Relaxed structures: Co2MnGa

In Co2MnGa, one Mn atom in 8 was replaced by Mg or Cd. All runs used one cell of 32 atoms, in which the atoms and the lattice relaxed.

Mg substituting for Mn in Co2MnGa (Fm-3m), 1 in 8, spin-polarized, relaxed in r2SCAN:
{"group": "Fm-3m", "cell": {"a": 11.396}, "sites": [["Co", "32f", 0.125, 0.125, 0.375], ["Co", "32f", 0.1273, 0.1273, 0.1273], ["Ga", "8c", 0.25, 0.25, 0.25], ["Ga", "24e", 0, 0, 0.251], ["Mg", "4a", 0, 0, 0], ["Mn", "4b", 0, 0, 0.5], ["Mn", "24d", 0, 0.25, 0.25]]}

Mg substituting for Mn in Co2MnGa (Fm-3m), 1 in 8, spin-polarized, relaxed in PBEsol:
{"group": "Fm-3m", "cell": {"a": 11.295}, "sites": [["Co", "32f", 0.1253, 0.1253, 0.3747], ["Co", "32f", 0.1282, 0.1282, 0.1282], ["Ga", "8c", 0.25, 0.25, 0.25], ["Ga", "24e", 0, 0, 0.2505], ["Mg", "4a", 0, 0, 0], ["Mn", "4b", 0, 0, 0.5], ["Mn", "24d", 0, 0.25, 0.25]]}

Cd substituting for Mn in Co2MnGa (Fm-3m), 1 in 8, spin-polarized, relaxed in r2SCAN:
{"group": "Fm-3m", "cell": {"a": 11.449}, "sites": [["Cd", "4a", 0, 0, 0], ["Co", "32f", 0.1252, 0.1252, 0.3748], ["Co", "32f", 0.1269, 0.1269, 0.1269], ["Ga", "8c", 0.25, 0.25, 0.25], ["Ga", "24e", 0, 0, 0.2546], ["Mn", "4b", 0, 0, 0.5], ["Mn", "24d", 0, 0.25, 0.25]]}

Cd substituting for Mn in Co2MnGa (Fm-3m), 1 in 8, spin-polarized, relaxed in PBEsol:
{"group": "Fm-3m", "cell": {"a": 11.336}, "sites": [["Cd", "4a", 0, 0, 0], ["Co", "32f", 0.1254, 0.1254, 0.3746], ["Co", "32f", 0.1293, 0.1293, 0.1293], ["Ga", "8c", 0.25, 0.25, 0.25], ["Ga", "24e", 0, 0, 0.2528], ["Mn", "4b", 0, 0, 0.5], ["Mn", "24d", 0, 0.25, 0.25]]}
